Computed properties of Pb4Cd3Te3Se4 (Cm)

This crystal was derived from Pb4Sn3S3Se4 (Cm; itself made from PbSe by substitution) by replacing Sn by Cd, then replacing S by Te.

The geometry is from PBEsol (VASP, 450 eV cutoff) under symmetry constraints. Single-point runs followed with the hybrid HSE06 (VASP). Values from the machine-learned potential SevenNet-l3i5 follow a separate relaxation.

Computing times, on virtual CPUs of a shared Intel Xeon server
Method | k-points | One run
PBEsol (VASP) | 5×5×3 | 4.8 min on 4 CPUs
r2SCAN (VASP) | 5×5×3 | 3.1 min on 16 CPUs
MS-B86bl (VASP) | 5×5×3 | 6.2 min on 4 CPUs
M08-SO (VASP) | 3×3×2 | 10 min on 16 CPUs
HSE06 (VASP) | 3×3×2 | 9.6 min on 16 CPUs
SevenNet-l3i5 | n/a | 1.1 s on 1 CPU
One run is the wall time to compute the 14-atom cell from scratch, at fixed geometry with those k-points, plus any analysis of its bands, orbitals and charges, which differs between methods.

A machine-learned potential finds that this structure, once disturbed, distorts and gains at least 13 meV per atom. Spin-orbit coupling is left out of the properties listed below, though the crystal holds Pb and Te.

Property | PBEsol | HSE06 | SevenNet-l3i5
Band gap (eV) | 0.18 | 0.65 | n/a
Formation energy (eV/atom) | −0.399 | n/a | −0.448
Volume per atom (Å³) | 28.11 | n/a | 29.77

M08-SO typically makes a semiconductor's gap 1.7 eV too wide. The hybrid M08-SO in the program VASP disagrees on the band gap, giving 2.50 eV.

At 0 K, SevenNet-l3i5 finds it unstable, with imaginary vibration at the zone centre (down to 57i cm⁻¹).

data_Pb4Cd3Te3Se4
_symmetry_space_group_name_H-M 'Cm'
_symmetry_Int_Tables_number 8
_cell_length_a 13.429
_cell_length_b 6.179
_cell_length_c 9.611
_cell_angle_alpha 90
_cell_angle_beta 99.27
_cell_angle_gamma 90
loop_
_atom_site_label
_atom_site_fract_x
_atom_site_fract_y
_atom_site_fract_z
Te1 0.4861 0 0.9906
Te2 0.9468 0 0.2796
Te3 0.3381 0 0.5889
Se1 0.6451 0 0.4247
Se2 0.0767 0 0.731
Se3 0.7923 0 0.8664
Se4 0.2064 0 0.1334
Cd1 0.0026 0 0.9822
Cd2 0.2717 0 0.8711
Cd3 0.1511 0 0.4088
Pb1 0.428 0 0.2911
Pb2 0.858 0 0.5819
Pb3 0.7115 0 0.1409
Pb4 0.5858 0 0.7092